Relaxed structures from a DFT study of interstitial Pt in In2O3 (Ia-3)

They can include metastable forms and reference structures, such as a clean host or a free molecule. Learned potentials proposed many of the starting structures, and made any amorphous part.

A periodic cell (In32O48Pt, charge +2), relaxed in r2SCAN:
81
Lattice="0 0 -10.1568 0 10.1568 0 10.1568 0 0" pbc="T T T"
In 5.094 5.137 -10.152
O 3.874 1.401 -9.305
O 6.487 3.787 -9.193
O 1.421 6.395 -9.158
O 8.692 8.755 -9.136
Pt 1.232 1.145 -8.808
O 8.931 1.532 -8.786
O 1.016 3.353 -8.84
O 6.074 6.527 -8.815
O 4.147 8.68 -8.846
O 6.385 0.937 -8.724
O 3.737 4.151 -8.74
O 8.851 5.981 -8.737
O 1.37 9.237 -8.743
In 5.126 2.565 -7.963
In 10.128 7.576 -7.923
In 7.914 0.03 -7.587
In 2.222 5.053 -7.582
In 7.248 5.105 -7.614
In 3.186 10.115 -7.605
In 5.113 7.594 -7.256
In 9.907 2.674 -7.181
O 1.291 0.954 -6.703
O 3.745 6.048 -6.499
O 6.41 9.193 -6.485
O 4.111 1.457 -6.403
O 6.042 3.666 -6.415
O 8.744 4.219 -6.415
O 0.981 6.487 -6.412
O 9.188 8.755 -6.426
O 1.358 3.712 -6.07
O 8.718 1.359 -5.973
O 6.51 6.426 -6.037
O 3.695 8.802 -6.026
In 5.084 0 -5.05
In 2.54 2.225 -5.095
In 5.088 5.096 -5.072
In 2.55 7.275 -5.08
In 7.619 7.963 -5.076
In 10.146 10.151 -5.078
In 7.584 2.921 -5.03
In 0.003 5.107 -5.038
O 6.479 1.357 -4.136
O 3.64 3.754 -4.136
O 8.726 6.431 -4.098
O 1.427 8.829 -4.135
O 3.721 0.984 -3.659
O 1 1.415 -3.718
O 9.204 3.662 -3.726
O 4.117 6.521 -3.746
O 6.047 8.731 -3.744
O 6.418 4.133 -3.643
O 1.351 6.058 -3.647
O 8.824 9.194 -3.646
In 5.082 2.553 -2.92
In 10.153 7.604 -2.916
In 7.244 0.014 -2.603
In 2.906 5.108 -2.565
In 2.221 10.123 -2.552
In 7.967 5.09 -2.536
In 0.004 2.566 -2.192
In 5.101 7.614 -2.21
O 8.777 1.025 -1.512
O 6.05 1.427 -1.39
O 4.204 3.738 -1.405
O 1.401 4.067 -1.41
O 6.431 6.057 -1.434
O 0.965 8.721 -1.36
O 3.746 9.179 -1.429
O 9.228 6.505 -1.332
O 8.751 3.748 -0.97
O 3.653 6.429 -0.976
O 6.579 8.811 -1
O 1.383 1.3 -0.779
In 9.812 9.942 -0.237
In 2.754 2.943 -0.104
In 7.529 2.251 -0.039
In 0.025 5.046 -0.017
In 7.624 7.217 -0.013
In 2.554 7.946 -0.017
In 5.159 10.119 -0.043

A periodic cell (In32O48Pt, charge +3, atomic moments summing to 0.9 μB), relaxed in r2SCAN:
81
Lattice="0 0 -10.1568 0 10.1568 0 10.1568 0 0" pbc="T T T"
In 5.112 5.128 -10.153
O 3.674 1.34 -9.223
O 6.489 3.758 -9.181
O 1.421 6.411 -9.157
O 8.702 8.753 -9.144
Pt 1.21 1.212 -8.889
O 0.991 3.36 -8.852
O 9.106 1.433 -8.794
O 6.069 6.517 -8.811
O 4.128 8.691 -8.812
O 1.361 9.299 -8.795
O 6.415 0.986 -8.736
O 3.732 4.128 -8.75
O 8.845 5.977 -8.74
In 5.094 2.563 -7.942
In 10.116 7.563 -7.921
In 7.925 0.002 -7.586
In 2.236 5.072 -7.585
In 7.241 5.099 -7.61
In 3.108 10.041 -7.517
In 5.121 7.586 -7.247
In 9.939 2.705 -7.131
O 1.291 0.98 -6.763
O 3.754 6.041 -6.497
O 6.414 9.198 -6.492
O 4.096 1.428 -6.406
O 6.034 3.658 -6.408
O 8.742 4.224 -6.411
O 0.985 6.491 -6.417
O 9.194 8.755 -6.424
O 1.383 3.729 -6.067
O 8.714 1.367 -6.006
O 6.517 6.427 -6.034
O 3.718 8.775 -5.979
In 10.129 0.006 -5.072
In 2.559 2.242 -5.084
In 5.099 5.101 -5.061
In 2.554 7.257 -5.069
In 7.616 7.964 -5.067
In 5.104 0.003 -5.043
In 7.579 2.921 -5.028
In 0.004 5.117 -5.037
O 1.42 8.834 -4.167
O 6.494 1.354 -4.116
O 3.651 3.759 -4.125
O 8.725 6.432 -4.102
O 3.734 0.989 -3.662
O 1.006 1.417 -3.735
O 9.204 3.664 -3.733
O 4.124 6.524 -3.738
O 6.052 8.73 -3.734
O 6.423 4.131 -3.637
O 1.353 6.059 -3.649
O 8.821 9.205 -3.634
In 5.095 2.554 -2.915
In 10.152 7.6 -2.94
In 7.226 0.007 -2.579
In 2.916 5.121 -2.57
In 2.24 10.106 -2.592
In 7.967 5.095 -2.539
In 10.154 2.571 -2.21
In 5.104 7.616 -2.201
O 8.769 1.021 -1.492
O 6.02 1.425 -1.351
O 4.215 3.739 -1.405
O 1.392 4.09 -1.425
O 6.435 6.056 -1.432
O 1.002 8.7 -1.395
O 3.749 9.192 -1.418
O 9.222 6.526 -1.338
O 8.757 3.746 -0.964
O 3.664 6.424 -0.967
O 6.56 8.819 -0.967
O 1.362 1.327 -0.818
In 9.82 9.862 -0.313
In 2.744 2.994 -0.144
In 7.557 2.245 -0.042
In 0.02 5.078 -0.037
In 7.612 7.213 -0.009
In 2.572 7.942 -0.021
In 5.126 10.124 -0.011

A periodic cell (In32O48Pt, charge +4), relaxed in r2SCAN:
81
Lattice="0 0 -10.1568 0 10.1568 0 10.1568 0 0" pbc="T T T"
In 10.107 0.024 -10.125
In 4.972 5.101 -10.131
In 7.531 7.339 -10.091
In 2.508 8.058 -10.106
In 5.001 10.153 -10.12
O 3.607 1.34 -9.138
O 6.698 3.818 -9.086
O 1.35 6.508 -9.118
O 8.676 8.894 -9.119
In 8.952 3.99 -8.897
O 9.127 1.682 -8.782
O 0.884 3.755 -8.797
O 4.09 8.726 -8.774
O 6.368 1.03 -8.721
O 3.677 4.097 -8.712
O 1.287 9.256 -8.678
O 8.56 6.119 -8.588
O 5.904 6.396 -8.648
In 5.003 2.542 -7.918
In 10.101 7.703 -7.871
In 2.163 5.116 -7.552
In 2.886 10.149 -7.563
In 7.88 0.059 -7.549
Pt 7.028 5.179 -7.508
In 4.985 7.677 -7.177
In 0.152 2.346 -7.079
O 8.613 4.142 -6.609
O 5.94 3.844 -6.468
O 6.361 9.206 -6.462
O 1.396 0.884 -6.37
O 4.107 1.47 -6.361
O 3.68 6.085 -6.44
O 0.893 6.499 -6.381
O 9.14 8.81 -6.369
O 8.724 1.386 -6.004
O 1.335 3.734 -6.003
O 6.543 6.437 -6.02
O 3.599 8.844 -5.981
In 5.021 0.006 -5.015
In 10.119 0.003 -4.989
In 2.533 2.197 -4.994
In 7.56 2.905 -5.04
In 10.092 5.12 -5.02
In 5.011 5.157 -5.006
In 2.466 7.311 -5.024
In 7.602 8.022 -5.041
O 6.464 1.369 -4.104
O 3.634 3.762 -4.112
O 8.677 6.454 -4.067
O 1.386 8.84 -4.051
O 0.927 1.449 -3.7
O 9.108 3.699 -3.699
O 4.07 6.561 -3.701
O 6.005 8.72 -3.708
O 3.698 0.983 -3.597
O 6.367 4.146 -3.647
O 1.277 6.06 -3.559
O 8.764 9.229 -3.612
In 5.028 2.554 -2.892
In 10.099 7.698 -2.889
In 2.927 5.091 -2.578
In 2.154 0.017 -2.495
In 7.869 5.14 -2.516
In 7.199 10.137 -2.541
In 10.1 2.524 -2.198
In 5.012 7.653 -2.146
O 1.402 4.034 -1.51
O 8.746 0.979 -1.406
O 5.923 1.38 -1.368
O 3.684 9.206 -1.384
O 4.12 3.661 -1.305
O 6.355 6.071 -1.316
O 9.098 6.59 -1.313
O 0.903 8.729 -1.284
O 1.345 1.358 -0.919
O 8.757 3.796 -0.865
O 3.527 6.423 -0.919
O 6.441 8.835 -0.91
In 0.454 5.493 -0.494
In 7.438 2.057 -0.132
In 2.536 2.846 -0.006

A periodic cell (In32O48Pt, charge +2), relaxed in r2SCAN:
81
Lattice="0 0 -10.1568 0 10.1568 0 10.1568 0 0" pbc="T T T"
In 7.696 2.233 -10.13
In 2.389 3.049 -9.993
In 5.42 9.911 -9.872
O 3.796 1.383 -9.394
O 6.505 3.76 -9.22
O 1.444 6.467 -9.224
O 8.763 8.836 -9.242
O 9.277 1.435 -8.852
O 0.878 3.766 -8.773
O 6.049 6.528 -8.842
O 4.115 8.712 -8.806
O 1.382 9.24 -8.791
O 3.718 4.15 -8.658
O 8.829 6.077 -8.734
O 6.519 1.023 -8.603
In 5.107 2.587 -7.988
In 0.026 7.647 -7.996
In 2.898 0.016 -7.657
In 7.288 5.102 -7.643
In 2.168 5.158 -7.604
In 8.063 10.146 -7.623
In 10.147 2.572 -7.28
In 5.094 7.597 -7.264
O 1.342 0.986 -6.564
O 6.462 9.168 -6.568
O 4.099 1.42 -6.51
O 8.833 4.146 -6.536
O 3.733 6.082 -6.514
O 6.058 3.686 -6.448
O 0.964 6.545 -6.43
O 9.22 8.729 -6.44
O 8.767 1.349 -6.077
O 1.414 3.776 -6.068
O 6.524 6.437 -6.071
O 3.67 8.836 -6.072
In 2.493 2.225 -5.173
In 7.696 2.91 -5.156
In 5.154 10.136 -5.184
In -0.001 0.004 -5.122
In 10.155 5.116 -5.093
In 5.072 5.153 -5.136
In 2.549 7.283 -5.102
In 7.643 7.961 -5.099
O 1.397 8.794 -4.184
O 6.663 1.294 -4.107
O 3.539 3.813 -4.101
O 8.699 6.401 -4.117
O 3.747 0.98 -3.767
O 0.986 1.421 -3.781
Pt 5.112 2.564 -3.776
O 9.196 3.672 -3.762
O 6.41 4.102 -3.794
O 4.112 6.527 -3.75
O 6.073 8.771 -3.764
O 1.348 6.064 -3.666
O 8.847 9.183 -3.673
In 10.135 7.587 -2.914
In 2.092 10.061 -2.672
In 7.938 5.041 -2.552
In 2.874 5.121 -2.506
In 7.354 10.145 -2.517
In 0.043 2.587 -2.239
In 5.123 7.634 -2.246
In 4.196 1.612 -1.534
O 6.406 6.001 -1.463
O 3.825 9.448 -1.457
O 8.924 0.999 -1.449
O 1.302 4.166 -1.413
O 9.175 6.509 -1.377
O 1.002 8.729 -1.386
O 6.185 1.23 -1.152
O 3.977 3.685 -1.208
O 1.647 1.397 -1.062
O 8.747 3.749 -0.988
O 3.688 6.525 -1.002
O 6.573 8.72 -1.007
In 0.054 0.024 -0.045
In 5.068 5.107 0.001
In 10.13 5.144 -0.029
In 7.658 7.221 -0.016
In 2.562 8.014 -0.031

A periodic cell (In32O48Pt, charge +4), relaxed in r2SCAN:
81
Lattice="0 0 -10.1568 0 10.1568 0 10.1568 0 0" pbc="T T T"
In 2.327 3.058 -9.979
In 5.463 9.657 -9.711
O 3.745 1.343 -9.262
O 6.492 3.757 -9.25
O 1.441 6.441 -9.215
O 8.724 8.854 -9.24
O 9.248 1.463 -8.857
O 6.053 6.576 -8.867
O 6.495 1.015 -8.799
O 3.723 4.135 -8.81
O 8.831 6.089 -8.757
O 1.35 9.222 -8.799
O 0.868 3.775 -8.741
O 4.027 8.63 -8.739
In 5.11 2.586 -7.982
In 0.009 7.646 -7.988
In 7.303 5.115 -7.678
In 8.047 0.033 -7.639
In 2.19 5.148 -7.609
In 2.839 10.131 -7.605
In 10.139 2.576 -7.255
In 5.089 7.566 -7.22
O 6.419 9.22 -6.611
O 1.333 1.003 -6.536
O 4.089 1.427 -6.468
O 6.078 3.7 -6.466
O 8.835 4.16 -6.542
O 3.756 6.032 -6.512
O 9.199 8.757 -6.46
O 0.977 6.544 -6.445
O 8.717 1.364 -6.055
O 6.557 6.441 -6.074
O 1.462 3.78 -6.036
O 3.657 8.835 -6.021
In 5.097 0.009 -5.171
In 7.671 2.962 -5.158
In 10.145 0.02 -5.144
In 2.536 2.224 -5.141
In -0.001 5.127 -5.122
In 5.15 5.138 -5.136
In 2.548 7.249 -5.115
In 7.648 7.995 -5.131
O 6.388 1.492 -4.244
O 3.84 3.675 -4.209
O 1.376 8.775 -4.219
O 8.715 6.435 -4.137
O 1.021 1.421 -3.776
O 9.2 3.68 -3.78
O 4.14 6.494 -3.776
O 6.063 8.825 -3.786
O 1.363 6.037 -3.679
O 8.829 9.23 -3.701
O 6.434 4.124 -3.606
O 3.807 1.06 -3.445
Pt 5.176 2.636 -3.123
In 10.133 7.601 -2.943
In 2.048 10.012 -2.704
In 7.333 0.047 -2.61
In 2.898 5.104 -2.582
In 8.016 5.102 -2.541
In 0.051 2.594 -2.262
In 5.137 7.623 -2.275
O 6.113 1.556 -1.586
O 8.888 1.02 -1.468
O 4.141 3.54 -1.537
O 6.446 6.07 -1.465
O 1.382 4.137 -1.414
O 9.222 6.532 -1.378
O 0.977 8.736 -1.397
O 3.801 9.289 -1.373
In 3.976 1.264 -1.198
O 1.673 1.362 -1.018
O 8.802 3.771 -1.003
O 3.692 6.448 -1.035
O 6.585 8.825 -1.045
In 5.111 5.119 -0.052
In 0.014 0.013 -0.036
In 7.694 2.267 -0.044
In 10.151 5.154 -0.024
In 7.688 7.252 -0.041
In 2.517 7.943 -0.04

A periodic cell (In64O96Pt, charge +4), relaxed in r2SCAN:
161
Lattice="-10.1568 -10.1568 0 -10.1568 0 -10.1568 0 -10.1568 -10.1568" pbc="T T T"
In -15.196 -15.194 -20.309
O -11.625 -11.566 -19.305
Pt -19.089 -19.09 -19.09
O -14.265 -13.818 -18.956
O -16.581 -16.23 -18.905
In -13.038 -15.245 -17.754
In -12.365 -10.178 -17.743
In -15.235 -12.692 -17.431
In -10.332 -7.452 -17.255
O -8.865 -9.173 -16.995
O -16.552 -14.278 -16.659
O -13.892 -11.13 -16.655
O -16.231 -18.905 -16.581
O -14.278 -16.658 -16.552
O -11.113 -11.559 -16.588
O -18.904 -16.581 -16.231
O -13.804 -13.889 -16.207
O -11.602 -8.789 -16.197
In -15.194 -20.308 -15.196
In -12.692 -17.431 -15.236
In -20.308 -15.196 -15.195
In -15.212 -15.212 -15.212
In -17.754 -13.038 -15.245
In -12.712 -12.361 -15.219
In -10.194 -10.165 -15.228
In -7.585 -7.915 -15.233
O -13.818 -18.956 -14.264
O -16.659 -16.552 -14.278
O -11.578 -13.891 -14.275
O -8.739 -11.477 -14.318
O -13.808 -8.828 -14.261
O -9.177 -8.721 -14.017
O -11.129 -16.655 -13.893
O -16.207 -13.805 -13.89
O -14.275 -11.577 -13.892
O -11.116 -6.511 -13.905
O -13.889 -16.207 -13.804
O -18.956 -14.265 -13.818
O -8.829 -14.261 -13.807
O -11.509 -11.124 -13.817
O -6.424 -9.174 -13.831
In -15.245 -17.754 -13.038
In -10.164 -12.69 -13.05
In -17.431 -15.235 -12.692
In -12.361 -15.219 -12.713
In -13.051 -10.164 -12.691
In -7.95 -10.171 -12.721
In -2.944 -10.161 -12.734
In -12.353 -5.081 -12.689
In -10.178 -17.743 -12.365
In -15.218 -12.713 -12.362
In -5.081 -12.689 -12.354
In -10.161 -7.621 -12.372
O -11.566 -19.305 -11.625
O -8.789 -16.198 -11.602
O -13.891 -14.275 -11.578
O -19.305 -11.625 -11.566
O -16.588 -11.114 -11.56
O -6.41 -11.134 -11.596
O -11.516 -9.179 -11.593
O -8.825 -6.046 -11.591
O -11.124 -13.818 -11.509
O -9.18 -11.592 -11.515
O -14.318 -8.739 -11.477
O -4.139 -8.735 -11.505
O -6.059 -6.501 -11.503
O -11.114 -3.617 -11.488
O -8.746 -8.824 -11.176
O -11.559 -16.588 -11.113
O -16.655 -13.893 -11.13
O -6.511 -13.905 -11.117
O -13.817 -11.509 -11.124
O -3.617 -11.488 -11.114
O -11.596 -6.411 -11.134
In -7.452 -17.254 -10.333
In -10.166 -15.228 -10.194
In -12.691 -13.05 -10.164
In -17.742 -12.365 -10.178
In -7.621 -12.372 -10.161
In -15.228 -10.194 -10.166
In -10.172 -10.172 -10.172
In -5.077 -10.17 -10.156
In -12.721 -7.95 -10.171
In -2.599 -7.924 -10.208
In -7.622 -7.289 -10.169
In -10.156 -5.077 -10.171
In -5.087 -5.084 -10.164
In -12.734 -2.944 -10.161
O -8.721 -14.016 -9.177
O -11.592 -11.516 -9.18
O -16.994 -8.864 -9.173
O -6.487 -8.825 -9.19
O -13.832 -6.424 -9.174
O -3.658 -6.416 -9.186
O -8.755 -3.64 -9.163
O -9.174 -16.995 -8.865
O -14.262 -13.807 -8.829
O -16.197 -11.602 -8.789
O -6.046 -11.59 -8.825
O -3.64 -9.163 -8.755
O -0.814 -8.837 -8.801
O -11.175 -8.746 -8.825
O -9.19 -6.486 -8.826
O -8.8 -0.814 -8.836
O -11.478 -14.318 -8.738
O -8.824 -11.175 -8.746
O -14.016 -9.177 -8.722
O -6.426 -6.048 -8.743
O -11.505 -4.138 -8.735
In -10.171 -12.721 -7.95
In -5.09 -7.618 -7.957
In -15.233 -7.585 -7.915
In -10.208 -2.598 -7.925
In -7.915 -15.234 -7.585
In -12.372 -10.161 -7.622
In -7.289 -10.169 -7.622
In -7.958 -5.09 -7.618
In -2.919 -5.061 -7.63
In -17.254 -10.332 -7.452
In -10.169 -7.622 -7.29
In -5.034 -2.59 -7.251
O -13.905 -11.117 -6.511
O -8.826 -9.19 -6.487
O -11.503 -6.059 -6.501
O -6.424 -4.114 -6.508
O -9.175 -13.832 -6.424
O -11.134 -11.596 -6.411
O -6.049 -8.743 -6.426
O -4.114 -6.507 -6.424
O -1.407 -5.938 -6.426
O -9.187 -3.658 -6.417
O -6.501 -11.503 -6.059
O -11.591 -8.825 -6.046
O -8.743 -6.426 -6.049
O -3.645 -3.745 -6.036
O -6.426 -1.407 -5.938
In -12.689 -12.353 -5.081
In -10.171 -10.156 -5.077
In -5.085 -10.164 -5.087
In -7.618 -7.958 -5.089
In -10.164 -5.087 -5.085
In -5.084 -5.084 -5.084
In -7.631 -2.919 -5.061
In -2.589 -7.25 -5.034
O -8.735 -11.505 -4.138
O -6.508 -6.424 -4.114
O -1.442 -3.741 -4.1
O -6.417 -9.186 -3.658
O -6.036 -3.645 -3.745
O -4.1 -1.442 -3.741
O -11.488 -11.114 -3.617
O -9.164 -8.755 -3.64
O -3.745 -6.036 -3.645
In -10.161 -12.734 -2.944
In -5.061 -7.63 -2.919
In -7.925 -10.209 -2.599
In -7.251 -5.034 -2.59
O -5.938 -6.426 -1.407
O -3.741 -4.099 -1.442
O -8.836 -8.801 -0.814
In -0.357 -0.357 -0.357

A periodic cell (In64O96Pt, charge +2), relaxed in r2SCAN:
161
Lattice="-10.1568 -10.1568 0 -10.1568 0 -10.1568 0 -10.1568 -10.1568" pbc="T T T"
In -15.255 -15.243 -20.284
O -11.551 -11.497 -19.375
O -14.267 -13.821 -18.98
O -16.614 -16.197 -18.785
In -13.034 -15.228 -17.772
In -12.331 -10.169 -17.812
In -15.236 -12.707 -17.445
In -10.172 -7.628 -17.398
O -13.868 -11.143 -16.692
O -8.812 -9.181 -16.672
O -16.227 -18.902 -16.632
O -14.261 -16.651 -16.572
O -16.572 -14.251 -16.644
O -11.11 -11.577 -16.592
O -18.906 -16.575 -16.176
O -13.81 -13.888 -16.207
O -11.581 -8.839 -16.225
In -15.187 -10.198 -15.305
In -12.694 -17.427 -15.238
In -15.226 -15.233 -15.234
In -10.161 -15.22 -15.247
In -17.765 -13.048 -15.24
In -12.674 -12.36 -15.249
In -10.143 -10.166 -15.238
In -7.616 -7.954 -15.23
In -10.167 -5.075 -15.213
O -13.804 -18.978 -14.277
O -16.654 -16.569 -14.272
O -11.581 -13.897 -14.268
O -8.723 -11.491 -14.263
O -13.668 -8.868 -14.227
O -11.11 -16.661 -13.908
O -16.204 -13.8 -13.895
O -14.255 -11.557 -13.895
O -9.187 -8.732 -13.903
O -11.144 -6.506 -13.88
O -13.889 -16.21 -13.818
O -18.977 -14.258 -13.803
O -8.82 -14.267 -13.806
O -11.484 -11.139 -13.819
O -6.41 -9.18 -13.828
In -15.228 -17.768 -13.04
In -10.148 -12.697 -13.04
In -17.428 -15.228 -12.703
In -12.356 -15.242 -12.709
In -12.982 -10.188 -12.654
In -7.945 -10.156 -12.699
In -2.871 -10.154 -12.698
In -12.384 -5.125 -12.674
In -10.14 -17.746 -12.368
In -15.212 -12.693 -12.38
In -5.072 -12.703 -12.358
In -10.141 -7.622 -12.353
In -16.135 -8.576 -11.664
O -11.439 -19.333 -11.601
O -13.902 -14.291 -11.591
O -6.407 -11.136 -11.587
O -16.517 -10.875 -11.592
O -11.463 -9.188 -11.565
O -8.811 -6.037 -11.589
O -8.874 -16.173 -11.54
O -11.135 -13.805 -11.51
O -19.344 -11.598 -11.513
O -9.175 -11.59 -11.498
O -4.086 -8.732 -11.506
O -6.045 -6.472 -11.506
O -11.145 -3.669 -11.499
O -14.156 -8.945 -11.272
O -16.647 -13.796 -11.152
O -11.591 -16.572 -11.133
O -6.497 -13.908 -11.112
O -13.769 -11.604 -11.135
O -3.64 -11.508 -11.134
O -8.712 -8.817 -11.132
O -11.575 -6.428 -11.117
In -15.24 -15.219 -10.163
In -10.202 -15.195 -10.154
In -7.613 -12.356 -10.155
In -17.775 -12.312 -10.17
In -10.135 -10.168 -10.158
In -5.066 -10.16 -10.166
In -2.53 -7.95 -10.165
In -7.614 -7.268 -10.166
In -10.151 -5.068 -10.166
In -12.696 -2.891 -10.162
In -12.668 -13.101 -10.145
In -12.636 -7.95 -10.099
In -7.783 -17.303 -9.966
In -14.916 -10.42 -9.836
O -16.537 -8.798 -9.367
O -8.734 -13.893 -9.178
O -11.597 -11.495 -9.183
O -6.49 -8.812 -9.201
O -13.827 -6.429 -9.193
O -3.654 -6.409 -9.199
O -8.726 -3.705 -9.208
O -14.28 -13.793 -8.815
O -16.222 -11.624 -8.779
O -6.04 -11.583 -8.822
O -11.088 -8.747 -8.807
O -0.934 -8.722 -8.838
O -9.19 -6.485 -8.83
O -8.79 -0.929 -8.767
O -9.294 -16.583 -8.737
O -11.504 -14.261 -8.707
O -8.814 -11.135 -8.728
O -3.717 -9.184 -8.743
O -6.423 -6.031 -8.747
O -11.497 -4.107 -8.735
O -13.826 -9.158 -8.565
In -10.154 -12.691 -7.958
In -5.077 -7.615 -7.986
In -10.152 -2.535 -7.976
In -15.229 -7.594 -7.948
In -7.991 -15.191 -7.553
In -17.432 -10.151 -7.619
In -12.286 -10.171 -7.559
In -7.272 -10.161 -7.638
In -7.97 -5.059 -7.645
In -2.894 -5.087 -7.625
In -10.161 -7.596 -7.291
In -5.074 -2.564 -7.228
O -13.891 -11.144 -6.507
O -8.831 -9.196 -6.526
O -11.499 -6.045 -6.51
O -1.336 -6.034 -6.51
O -6.439 -4.103 -6.509
O -9.208 -13.795 -6.393
O -11.122 -11.607 -6.396
O -6.054 -8.747 -6.434
O -4.122 -6.504 -6.439
O -9.185 -3.642 -6.431
O -8.74 -6.399 -6.075
O -3.643 -3.746 -6.052
O -6.507 -1.34 -6.051
O -6.501 -11.496 -6.049
O -11.559 -8.803 -6.033
In -7.68 -7.956 -5.153
In -12.706 -12.365 -5.061
In -15.229 -10.156 -5.087
In -10.179 -10.16 -5.093
In -2.476 -7.267 -5.133
In -5.105 -5.024 -5.121
In -7.63 -2.877 -5.069
O -8.77 -11.533 -4.156
O -6.64 -6.367 -4.076
O -1.469 -3.771 -4.093
O -3.758 -6.059 -3.775
O -6.419 -9.183 -3.715
O -9.18 -8.752 -3.748
Pt -5.06 -7.599 -3.748
O -6.056 -3.662 -3.732
O -4.108 -1.426 -3.74
O -11.49 -11.137 -3.643
In -10.199 -12.739 -2.888
In -8.092 -10.261 -2.626
In -7.304 -5.064 -2.485
O -3.76 -4.15 -1.433
O -6.2 -6.524 -1.18
O -8.577 -8.779 -1.017
In -10.137 -10.136 -0.017

A periodic cell (In64O96Pt, charge +3, atomic moments summing to 0.9 μB), relaxed in r2SCAN:
161
Lattice="-10.1568 -10.1568 0 -10.1568 0 -10.1568 0 -10.1568 -10.1568" pbc="T T T"
In -15.201 -15.203 -20.305
O -11.628 -11.544 -19.302
Pt -19.114 -19.111 -19.039
O -14.264 -13.818 -18.957
O -16.579 -16.209 -18.9
In -13.035 -15.246 -17.759
In -12.412 -10.153 -17.744
In -15.243 -12.701 -17.431
In -10.373 -7.468 -17.282
O -8.869 -9.192 -16.932
O -16.564 -14.287 -16.656
O -16.213 -18.893 -16.579
O -14.271 -16.67 -16.571
O -11.138 -11.556 -16.596
O -13.908 -11.138 -16.649
O -18.932 -16.6 -16.228
O -13.809 -13.897 -16.206
O -11.61 -8.799 -16.167
In -7.597 -7.932 -15.252
In -12.69 -17.439 -15.239
In -15.217 -15.23 -15.224
In -17.761 -13.05 -15.238
In -12.713 -12.365 -15.224
In -10.188 -10.171 -15.244
In -10.156 -5.051 -15.192
O -13.819 -18.964 -14.268
O -16.669 -16.565 -14.286
O -11.579 -13.896 -14.275
O -8.742 -11.486 -14.314
O -13.818 -8.831 -14.269
O -9.177 -8.734 -13.999
O -11.123 -16.665 -13.891
O -16.203 -13.818 -13.891
O -14.271 -11.582 -13.89
O -11.122 -6.512 -13.899
O -13.89 -16.213 -13.813
O -18.962 -14.269 -13.81
O -8.822 -14.271 -13.807
O -11.5 -11.133 -13.824
O -6.425 -9.181 -13.838
In -15.249 -17.762 -13.046
In -10.16 -12.698 -13.048
In -17.43 -15.242 -12.694
In -12.358 -15.232 -12.712
In -13.03 -10.163 -12.7
In -7.955 -10.17 -12.723
In -2.945 -10.164 -12.729
In -12.352 -5.086 -12.682
In -10.173 -17.751 -12.351
In -15.217 -12.717 -12.361
In -5.083 -12.694 -12.351
In -10.151 -7.627 -12.374
O -11.562 -19.304 -11.638
O -8.774 -16.233 -11.576
O -13.889 -14.283 -11.578
O -16.573 -11.127 -11.566
O -6.42 -11.139 -11.592
O -11.486 -9.193 -11.595
O -8.823 -6.046 -11.588
O -11.112 -13.835 -11.507
O -19.322 -11.616 -11.54
O -9.173 -11.601 -11.515
O -14.26 -8.736 -11.497
O -4.142 -8.741 -11.507
O -6.056 -6.506 -11.505
O -11.12 -3.623 -11.485
O -8.735 -8.827 -11.171
O -11.576 -16.594 -11.119
O -16.659 -13.898 -11.13
O -6.506 -13.911 -11.121
O -13.793 -11.52 -11.138
O -3.629 -11.489 -11.113
O -11.573 -6.416 -11.131
In -7.428 -17.325 -10.292
In -10.163 -15.262 -10.184
In -12.679 -13.062 -10.164
In -17.739 -12.361 -10.174
In -7.625 -12.388 -10.157
In -15.177 -10.186 -10.173
In -10.15 -10.181 -10.169
In -5.104 -10.169 -10.154
In -12.678 -7.962 -10.162
In -2.618 -7.932 -10.185
In -7.63 -7.286 -10.166
In -10.151 -5.069 -10.163
In -5.091 -5.084 -10.162
In -12.732 -2.931 -10.157
O -8.73 -14.014 -9.175
O -11.57 -11.535 -9.181
O -16.626 -8.818 -9.235
O -6.528 -8.828 -9.181
O -13.807 -6.42 -9.19
O -3.681 -6.419 -9.183
O -8.75 -3.647 -9.165
O -9.179 -16.975 -8.848
O -14.258 -13.808 -8.828
O -16.179 -11.615 -8.809
O -6.059 -11.602 -8.821
O -11.117 -8.756 -8.821
O -1.068 -8.722 -8.784
O -9.191 -6.481 -8.819
O -8.79 -0.845 -8.798
O -11.48 -14.339 -8.738
O -8.819 -11.182 -8.738
O -13.895 -9.197 -8.727
O -3.751 -9.185 -8.739
O -6.435 -6.045 -8.742
O -11.502 -4.12 -8.731
In -10.161 -12.739 -7.953
In -15.196 -7.614 -7.959
In -5.116 -7.623 -7.951
In -10.2 -2.572 -7.927
In -7.926 -15.261 -7.584
In -12.334 -10.176 -7.617
In -7.294 -10.177 -7.613
In -7.963 -5.079 -7.617
In -2.929 -5.071 -7.63
In -17.21 -10.275 -7.522
In -10.155 -7.625 -7.281
In -5.038 -2.584 -7.253
O -13.894 -11.124 -6.506
O -8.823 -9.195 -6.473
O -11.498 -6.06 -6.5
O -6.426 -4.112 -6.504
O -9.175 -13.849 -6.419
O -11.115 -11.605 -6.405
O -6.064 -8.749 -6.411
O -4.127 -6.511 -6.421
O -1.422 -5.943 -6.418
O -9.195 -3.65 -6.417
O -6.508 -11.513 -6.048
O -11.575 -8.83 -6.039
O -8.735 -6.424 -6.044
O -3.651 -3.75 -6.036
O -6.444 -1.387 -5.98
In -12.69 -12.358 -5.081
In -10.163 -10.159 -5.061
In -5.093 -10.17 -5.077
In -7.622 -7.963 -5.07
In -10.161 -5.089 -5.08
In -5.089 -5.087 -5.079
In -7.628 -2.907 -5.069
In -15.201 -10.158 -5.049
In -2.595 -7.254 -5.031
O -8.732 -11.512 -4.115
O -6.504 -6.431 -4.105
O -1.44 -3.744 -4.094
O -6.044 -3.649 -3.745
O -4.107 -1.444 -3.741
O -11.496 -11.123 -3.62
O -6.421 -9.193 -3.638
O -9.163 -8.759 -3.634
O -3.746 -6.038 -3.641
In -10.164 -12.731 -2.927
In -5.057 -7.635 -2.905
In -7.926 -10.21 -2.569
In -7.255 -5.052 -2.574
O -5.946 -6.438 -1.397
O -3.739 -4.101 -1.434
O -8.806 -8.827 -0.794
In -0.343 -0.298 -0.311
